Crystal record: MgHgO2 (Pmn21)

MgHgO2 was derived from MgZnO2 (Pmn21; itself made from ZnO by substitution) by replacing Zn by Hg.

The geometry is from PBEsol (VASP, 520 eV cutoff) under symmetry constraints. Values from the machine-learned potential SevenNet-0 follow a separate relaxation.

Computing times, on virtual CPUs of a shared server
Method | k-points | One run
PBEsol (VASP) | 11×6×7 | 3.3 min on 1 CPU
SevenNet-0 | n/a | under 1 s on 1 CPU
One run is the wall time to compute the 8-atom cell from scratch, at fixed geometry with those k-points, plus any analysis of its bands, orbitals and charges, which differs between methods.

Formation energy (eV/atom): PBEsol gives −1.461, SevenNet-0 gives −1.413
Volume per atom (Å³): PBEsol gives 14.25, SevenNet-0 gives 14.95
Bulk modulus (GPa): SevenNet-0 gives 92

It has no band gap in PBEsol.

At 0 K, SevenNet-0 finds no imaginary vibration in a supercell of 32 atoms.

The crystal is orthorhombic (Pmn21). Its primitive cell in extended XYZ format, in Å:
8
Lattice="3.3876 0 0 0 6.2769 0 0 0 5.3622" pbc="T T T"
O 1.694 5.547 0.454
O 0 0.73 3.135
O 0 2.865 0.704
O 1.694 3.412 3.386
Mg 0 2.633 2.683
Mg 1.694 3.644 0.002
Hg 1.694 5.557 2.805
Hg 0 0.719 0.124

Mg has 4 O at 1.96 to 1.99 Å; Hg has 4 O at 2.22 to 2.35 Å.